Computed properties of Sr2Rh3Sn (R-3m)

The starting structure is a calculated one from the Open Quantum Materials Database.

How was it computed?
r2SCAN: meta-GGA DFT (our DFT code), gave the structure
HSE06: hybrid DFT (our DFT code), relaxed for itself

Computing times, on virtual CPUs of a shared Intel Xeon server
Method | k-points | One run
r2SCAN (our DFT code) | 9×9×9 | 1.8 min on 1 CPU
r2SCAN+D3(BJ)-ATM+SOC (our DFT code) | 9×9×9 | 2.1 min on 8 CPUs
HSE06 (our DFT code) | 7×7×7 | 92 s on 6 CPUs
One run is the wall time to compute the 6-atom cell from scratch, at fixed geometry with those k-points, plus any analysis of its bands, orbitals and charges, which differs between methods.

The plasma energy is the unscreened one, from the bands' slopes on the Fermi surface, which was sampled on a fine grid of its own, and not on the k-mesh. It is not the plasmon's energy, which is shifted by transitions between bands. Among metals that have been measured, Drude fits to optical data mostly come within 10% of such values for simple and noble metals. They are up to about 40% lower for transition metals and their compounds, and lower still for strongly correlated ones. The mean over directions is a root mean square. The resistivity is only the part that phonons cause in a perfect, ordered crystal, by the Boltzmann equation with harmonic phonons and no thermal expansion. In tests, half of 74 compounds measured 1.1 to 2 times r2SCAN's value, or 1.2 to 2.1 times PBEsol's, in part from their defects. A quarter measured more, carbides often several times as much, and a few about a third less than was computed. The mean over directions is the inverse of the mean conductivity, and is near a polycrystal's value. HSE06 tends to make a metal's bands too wide and its moments too large, so a GGA is often nearer to measurement.

What does the calculation predict?
Method | Formation energy (eV/atom) | Volume per atom (Å³) | Resistivity from phonons at 300 K (mean over directions), in μΩ cm | Drude plasma energy (mean over directions), in eV
r2SCAN | −0.504 | 20.57 | 33.3 | 3.86
HSE06 | −0.584 | 20.49 | n/a | n/a

It has no band gap in r2SCAN, and the states at the Fermi level are mainly Rh d. It has none in HSE06 either. VdW-DF2 in the program VASP disagrees on the volume per atom, giving 22.89 Å³.

What is known of its stability?
At 0 K, r2SCAN finds no imaginary vibration in a supercell of 48 atoms, though the machine-learned potential PET-OMat-S finds a vibration that is very soft or unstable.

Where are the atoms?
The crystal is trigonal (R-3m). Its primitive cell in JSON:
{"lattice_angstrom": [[2.8961, 1.672, 4.2482], [-2.8961, 1.672, 4.2482], [0.0, -3.3441, 4.2482]], "species": ["Sr", "Sr", "Rh", "Rh", "Rh", "Sn"], "fractional": [[0.3732, 0.3732, 0.3732], [0.6268, 0.6268, 0.6268], [0.0, 0.0, 0.5], [0.5, 0.0, 0.0], [0.0, 0.5, 0.0], [0.0, 0.0, 0.0]]}